Ga3Se2 (R-3m)

Ga3Se2 was built from In3Se2 (R-3m) by replacing In by Ga.

How was it computed?
The geometry is from r2SCAN (VASP, 450 eV cutoff) under symmetry constraints. Values from PBEsol (VASP), the machine-learned potential SevenNet-0 and MS1 (VASP) follow a separate relaxation.

Computing times, on virtual CPUs of a shared Intel Xeon server
Method | k-points | One run
r2SCAN (VASP) | 11×11×11 | not given
r2SCAN (GPAW) | 11×11×11 | 9.1 min on 8 CPUs
PBEsol (VASP) | 11×11×11 | not given
LAK (VASP) | 11×11×11 | not given
MS1 (VASP) | 11×11×11 | not given
HSE06 (VASP) | 10×10×10 | not given
SevenNet-0 | n/a | under 1 s on 1 CPU
One run is the wall time to compute the 5-atom cell from scratch, at fixed geometry with those k-points, plus any analysis of its bands, orbitals and charges, which differs between methods. HSE06 (VASP) takes its exact exchange from every second k-point along each axis.

MS1 is a meta-GGA “made simple”, with one fitted parameter. The density of states is a broadened average over interpolated bands, and can be 20% or more from the value at the Fermi level itself.

Where are the atoms?
The crystal is trigonal (R-3m). Its primitive cell in extended XYZ format, in Å:
5
Lattice="-3.8417 0 0 1.9209 -3.327 0 1.9209 1.109 8.2371" pbc="T T T"
Se -1.921 -1.109 1.757
Se 1.921 -1.109 6.48
Ga 0 0 0
Ga 0 0 5.002
Ga 0 -2.218 3.235

What does the calculation predict?
Property | r2SCAN | PBEsol | SevenNet-0 | MS1
Formation energy (eV/atom) | −0.324 | −0.324 | −0.319 | −0.243
Volume per atom (Å³) | 21.06 | 20.45 | 22.89 | 21.32
Density of states at E_F (states/eV per atom) | 0.26 | 0.27 | n/a | 0.27
Highest phonon at Γ (cm⁻¹) | n/a | 165 | 176 | n/a

It has no band gap in r2SCAN, and the states at the Fermi level are mainly Ga s and Se p. It has none in HSE06 either.

What is known of its stability?
At 0 K, PBEsol finds no imaginary vibration at the zone centre, though SevenNet-0 finds it unstable, with imaginary vibration at the zone centre (down to 31i cm⁻¹).